Relaxed structures: EuVO4

Films of EuVO4 with (001) faces were cut to different thicknesses. Each has the bulk's composition, and bare surfaces. The in-plane lattice was held at the bulk's, and all atoms relaxed.

EuVO4 (I41/a), spin-polarized, relaxed in PBEsol:
{"group": "I4_1/a", "origin": 2, "cell": {"a": 5.075, "c": 11.335}, "sites": [["Eu", "4b", 0, 0.25, 0.625], ["O", "16f", 0.1414, 0, 0.7941], ["V", "4a", 0, 0.25, 0.125]]}

EuVO4 (I41/a), spin-polarized, relaxed in r2SCAN:
{"group": "I4_1/a", "origin": 2, "cell": {"a": 5.095, "c": 11.394}, "sites": [["Eu", "4a", 0, 0.25, 0.125], ["O", "16f", 0.1405, 0.4991, 0.7055], ["V", "4b", 0, 0.25, 0.625]]}

The (001) surface of EuVO4 (I41/a), 5.7 Å film, spin-polarized, relaxed in PBEsol:
12
Lattice="5.075 0 0 0 5.075 0 0 0 17.6667" pbc="T T F"
O 0.828 1.132 6.532
O 4.247 3.943 6.532
V 0 0 7.45
Eu 2.537 2.537 7.528
O 3.782 0.852 8.32
O 1.293 4.223 8.32
O 1.293 1.686 9.347
O 3.782 3.389 9.347
Eu 2.537 0 10.139
V 0 2.537 10.217
O 4.247 1.406 11.135
O 0.828 3.669 11.135

The (001) surface of EuVO4 (I41/a), 5.7 Å film, spin-polarized, relaxed in r2SCAN:
12
Lattice="5.0946 0 0 0 5.0946 0 0 0 17.6667" pbc="T T F"
O 0.825 1.131 6.536
O 4.269 3.963 6.536
V 0 0 7.465
Eu 2.547 2.547 7.497
O 3.805 0.853 8.336
O 1.29 4.241 8.336
O 1.29 1.694 9.33
O 3.805 3.401 9.33
Eu 2.547 0 10.169
V 0 2.547 10.202
O 4.269 1.416 11.131
O 0.825 3.679 11.131

The (001) surface of EuVO4 (I41/a), 8.5 Å film, spin-polarized, relaxed in PBEsol:
18
Lattice="5.075 0 0 0 5.075 0 0 0 20.5003" pbc="T T F"
O 0.819 1.15 6.535
O 4.256 3.925 6.535
V 0 0 7.45
Eu 2.537 2.537 7.51
O 3.773 0.815 8.33
O 1.302 4.26 8.33
O 1.249 1.772 9.345
O 3.826 3.303 9.345
Eu 2.537 0 10.25
V 0 2.537 10.25
O 4.309 1.288 11.156
O 0.766 3.787 11.156
O 1.722 1.236 12.171
O 3.353 3.839 12.171
Eu 0 0 12.99
V 2.537 2.537 13.05
O 3.687 1.718 13.965
O 1.388 3.357 13.965

The (001) surface of EuVO4 (I41/a), 8.5 Å film, spin-polarized, relaxed in r2SCAN:
18
Lattice="5.0946 0 0 0 5.0946 0 0 0 20.5003" pbc="T T F"
O 0.821 1.153 6.525
O 4.274 3.941 6.525
V 0 0 7.442
Eu 2.547 2.547 7.481
O 3.799 0.813 8.326
O 1.296 4.282 8.326
O 1.254 1.789 9.341
O 3.841 3.305 9.341
Eu 2.547 0 10.25
V 0 2.547 10.25
O 4.337 1.294 11.159
O 0.758 3.801 11.159
O 1.734 1.252 12.174
O 3.36 3.843 12.174
Eu 0 0 13.02
V 2.547 2.547 13.058
O 3.701 1.727 13.975
O 1.394 3.368 13.975

The (001) surface of EuVO4 (I41/a), 11.3 Å film, spin-polarized, relaxed in PBEsol:
24
Lattice="5.075 0 0 0 5.075 0 0 0 23.334" pbc="T T F"
O 0.818 1.148 6.53
O 4.257 3.926 6.53
V 0 0 7.445
Eu 2.537 2.537 7.51
O 3.777 0.816 8.33
O 1.298 4.259 8.33
O 1.27 1.774 9.337
O 3.805 3.301 9.337
Eu 2.537 0 10.22
V 0 2.537 10.24
O 4.361 1.283 11.158
O 0.714 3.792 11.158
O 1.824 1.283 12.176
O 3.251 3.792 12.176
Eu 0 0 13.114
V 2.537 2.537 13.094
O 3.808 1.774 13.997
O 1.267 3.301 13.997
O 1.24 0.816 15.004
O 3.835 4.259 15.004
Eu 0 2.537 15.824
V 2.537 0 15.889
O 3.355 1.148 16.804
O 1.72 3.926 16.804

The (001) surface of EuVO4 (I41/a), 11.3 Å film, spin-polarized, relaxed in r2SCAN:
24
Lattice="5.0946 0 0 0 5.0946 0 0 0 23.334" pbc="T T F"
O 0.821 1.152 6.516
O 4.274 3.943 6.516
V 0 0 7.434
Eu 2.547 2.547 7.475
O 3.803 0.815 8.322
O 1.292 4.279 8.322
O 1.273 1.788 9.33
O 3.822 3.306 9.33
Eu 2.547 0 10.227
V 0 2.547 10.227
O 4.381 1.293 11.152
O 0.713 3.802 11.152
O 1.834 1.293 12.182
O 3.261 3.802 12.182
Eu 0 0 13.107
V 2.547 2.547 13.107
O 3.82 1.788 14.004
O 1.274 3.306 14.004
O 1.256 0.815 15.012
O 3.839 4.279 15.012
V 2.547 0 15.9
Eu 0 2.547 15.859
O 3.368 1.152 16.818
O 1.726 3.943 16.818
